Relaxed structures from a DFT study of interstitial Zn in InSe (R3m)

They can include metastable forms and reference structures, such as a clean host or a free molecule. Learned potentials proposed many of the starting structures, and made any amorphous part.

A periodic cell (In24Se24Zn, charge +2), relaxed in DD-RSH-CAM:
49
Lattice="-8.0384 2.3205 -8.4174 -2.0096 -8.1217 -8.4174 -10.048 1.1602 8.4174" pbc="T T T"
In -10.054 -5.806 -14.08
Se -10.109 -3.518 -12.763
Se -6.015 -5.817 -9.771
Se -10.084 -5.853 -9.737
Se -12.117 -2.319 -9.735
Se -8.059 -2.333 -9.709
In -8.051 -4.69 -8.539
In -12.045 -4.631 -8.458
In -10.093 -1.142 -8.534
In -16.101 -4.734 -8.445
In -13.99 -1.215 -8.26
In -8.047 -4.837 -5.756
In -5.839 -1.053 -5.79
In -12.028 -4.62 -5.654
In -4.024 -4.642 -5.665
In -10.211 -1.073 -5.749
In -16.074 -4.6 -5.626
In -12.062 2.313 -5.611
In -18.118 -1.18 -5.493
In -14.059 -1.17 -5.479
Se -8.008 -2.313 -4.803
Se -14.051 -5.796 -4.438
Se -6.03 -5.797 -4.388
Se -4.006 -2.314 -4.411
Se -10.041 1.15 -4.382
Se -6.021 1.157 -4.406
Se -10.037 -5.748 -4.325
Se -16.083 -2.343 -4.297
Se -12.002 -2.336 -4.32
Se -14.034 1.177 -4.305
Zn -8.017 -2.31 -2.407
Se -14.04 -1.186 -1.368
Se -2.02 -1.139 -1.354
Se -16.09 2.356 -1.363
Se -12.041 -4.632 -1.279
Se -12.054 2.328 -1.306
Se -8.036 -4.544 -1.177
Se -9.958 -1.209 -1.175
Se -6.108 -1.202 -1.146
In -16.056 0.011 -0.156
In -14.076 -3.481 -0.053
In -12.144 0.029 -0.036
In -3.916 0.061 -0.016
In -10.134 -3.531 0.145
In -8.046 0.098 0.16
In -12.013 -0.017 2.782
In -8.044 0.011 2.942
Se -10.068 -1.162 4.121
In -10.058 1.154 8.366

A periodic cell (In24Se24Zn, charge +1, atomic moments summing to 0.6 μB), relaxed in r2SCAN+rVV10:
49
Lattice="-8.0384 2.3205 -8.4174 -2.0096 -8.1217 -8.4174 -10.048 1.1602 8.4174" pbc="T T T"
In -10.038 -5.799 -14.057
Se -10.038 -3.359 -12.82
Se -6.048 -5.839 -9.758
Se -10.046 -5.809 -9.712
Se -11.972 -2.289 -9.606
Se -8.115 -2.306 -9.636
In -12.055 -4.687 -8.422
In -8.03 -4.69 -8.43
In -16.066 -4.642 -8.445
In -10.025 -1.19 -8.134
In -4.042 -4.657 -5.775
In -16.074 -4.641 -5.655
In -6.076 -1.108 -5.678
In -12.05 -4.647 -5.628
In -8.019 -4.633 -5.638
In -14.066 -1.156 -5.631
In -10.038 -1.162 -5.381
Se -3.976 -2.339 -4.473
Se -14.068 -5.832 -4.389
Se -10.024 -5.806 -4.375
Se -5.983 -5.793 -4.404
Se -16.102 -2.311 -4.393
Se -14.052 1.172 -4.373
Se -6.022 1.169 -4.365
Se -12.111 -2.356 -4.301
Se -7.961 -2.347 -4.301
Se -10.032 1.224 -4.298
Zn -2.076 -3.455 -2.93
Se -12.071 -4.685 -1.364
Se -14.107 -1.151 -1.354
Se -8 -4.659 -1.325
Se -10.044 -1.171 -1.35
Se -6.023 -1.181 -1.323
Se -16.063 2.343 -1.333
Se -12.053 2.354 -1.337
Se -2.002 -1.307 -1.24
In -14.075 -3.494 -0.13
In -10.053 -3.513 -0.125
In -16.074 0.041 -0.054
In -12.071 0.008 -0.132
In -8.042 -0.027 -0.055
In -6.046 -3.468 -0.006
In -4.036 -0.023 -0.035
In -12.051 0.047 2.642
In -10.013 -3.492 2.653
In -7.991 0.022 2.742
In -3.997 -0.007 2.764
Se -10.082 -1.171 3.96
In -10.032 1.149 8.387
